Crystal record: FeNiPt5 (Imm2)

FeNiPt5 was built from FeNi6 (Immm; itself made from Ni by substitution) by replacing 83.3% of the Ni by Pt in an ordered pattern.

Method
The geometry is from PBEsol (VASP, 450 eV cutoff) under symmetry constraints. Single-point runs followed with r2SCAN (VASP). Values from the machine-learned potential SevenNet-0 follow a separate relaxation.

Computing times, on virtual CPUs of a shared Intel Xeon server
Method | k-points | One run
PBEsol (VASP) | 14×14×14 | 4.7 min on 16 CPUs
r2SCAN (VASP) | 14×14×14 | 21 min on 12 CPUs
SevenNet-0 | n/a | under 1 s on 1 CPU
One run is the wall time to compute the 7-atom cell from scratch, at fixed geometry with those k-points, plus any analysis of its bands, orbitals and charges, which differs between methods.

The density of states is a broadened average over interpolated bands, and can be 20% or more from the value at the Fermi level itself. The spins were started parallel, and another order may lie lower.

Structure
data_FeNiPt5
_symmetry_space_group_name_H-M 'Imm2'
_symmetry_Int_Tables_number 44
_cell_length_a 2.706
_cell_length_b 3.779
_cell_length_c 19.192
_cell_angle_alpha 90
_cell_angle_beta 90
_cell_angle_gamma 90
loop_
_atom_site_label
_atom_site_fract_x
_atom_site_fract_y
_atom_site_fract_z
Fe1 0 0 0.001
Pt1 0 0 0.4321
Pt2 0 0 0.8563
Pt3 0 0 0.2824
Ni1 0 0 0.713
Pt4 0 0 0.1452
Pt5 0 0 0.57

Stability
At 0 K, SevenNet-0 finds no imaginary vibration in a supercell of 56 atoms. Its PBEsol energy of mixing from FeNi6 and FePt6 in the Immm structure is −15 meV/atom.

Properties
Formation energy (eV/atom): PBEsol gives −0.090, SevenNet-0 gives −0.043
Spin moment per atom (μB): PBEsol gives 0.68, r2SCAN gives 0.83
Volume per atom (Å³): PBEsol gives 14.02, SevenNet-0 gives 14.34
Bulk modulus (GPa): SevenNet-0 gives 219
Density of states within 0.4 eV of E_F (states/eV per atom): PBEsol gives 1.27, r2SCAN gives 0.95

It has no band gap in PBEsol, and the states at the Fermi level are mainly Pt d and Ni d.